Relaxed structures: MgNi8

In MgNi8, the spins of the Ni atoms were started parallel, alternating in sign from one plane of Ni to the next, or absent. The atoms, the lattice and the sizes of the moments relaxed in each state.

MgNi8 (I4/mmm), spins ferromagnetic, relaxed in PBEsol (VASP):
{"group": "I4/mmm", "cell": {"a": 7.471, "c": 3.518}, "sites": [["Mg", "2a", 0, 0, 0], ["Ni", "8h", 0.1732, 0.1732, 0.5], ["Ni", "8i", 0, 0.3381, 0]]}

MgNi8 (I4/mmm), spins alternating (001) planes, relaxed in PBEsol (VASP):
{"group": "I4/mmm", "cell": {"a": 7.461, "c": 3.512}, "sites": [["Mg", "2a", 0, 0, 0], ["Ni", "8h", 0.1728, 0.1728, 0.5], ["Ni", "8i", 0, 0.3379, 0]]}

MgNi8 (I4/mmm), no spin, relaxed in PBEsol (VASP):
{"group": "I4/mmm", "cell": {"a": 7.464, "c": 3.51}, "sites": [["Mg", "2a", 0, 0, 0], ["Ni", "8h", 0.1728, 0.1728, 0.5], ["Ni", "8i", 0, 0.3379, 0]]}
